LiBa2NTe (P4/mmm)

This crystal was derived from LiCa2NTe (P4/mmm) by replacing Ca by Ba.

Structure relaxed by r2SCAN in the program VASP. Also run on that structure: optB86b-vdW (VASP). Relaxed separately: PBEsol (Quantum ESPRESSO) and the machine-learned potential PET-OMAD-S.

Computing times, on virtual CPUs of a shared Intel Xeon server
Method | k-points | One run
r2SCAN (VASP) | 8×8×9 | not given
PBEsol (Quantum ESPRESSO) | 8×8×9 | 2.5 min on 2 CPUs
optB86b-vdW (VASP) | 8×8×9 | not given
PET-OMAD-S | n/a | under 1 s on 1 CPU
One run is the wall time to compute the 5-atom cell from scratch, at fixed geometry with those k-points, plus any analysis of its bands, orbitals and charges, which differs between methods.

The density of states is a broadened average over interpolated bands, and can be 20% or more from the value at the Fermi level itself.

The crystal is tetragonal (P4/mmm). Its primitive cell in fractional coordinates:
a, b, c = 5.651, 5.651, 4.331 Å; α, β, γ = 90°, 90°, 90°
Li 0 0 0
N 0 0 0.5
Ba 0 0.5 0.5
Ba 0.5 0 0.5
Te 0.5 0.5 0

Formation energy (eV/atom): r2SCAN gives −1.132, PBEsol gives −0.966, PET-OMAD-S gives −0.948
Volume per atom (Å³): r2SCAN gives 27.66, PBEsol gives 26.65, PET-OMAD-S gives 26.67
Bulk modulus (GPa): PBEsol gives 44, PET-OMAD-S gives 40
Density of states at E_F (states/eV per atom): r2SCAN gives 0.15, PBEsol gives 0.24, optB86b-vdW gives 0.22
Shear modulus (GPa): PBEsol gives 28, PET-OMAD-S gives 34
Debye temperature from elasticity (K): PBEsol gives 255, PET-OMAD-S gives 278
Highest phonon at Γ (cm⁻¹): PBEsol gives 330, PET-OMAD-S gives 339

It has no band gap in r2SCAN, and the states at the Fermi level are mainly N p.

At 0 K, PBEsol finds it unstable, with imaginary vibration at the zone centre (down to 41i cm⁻¹).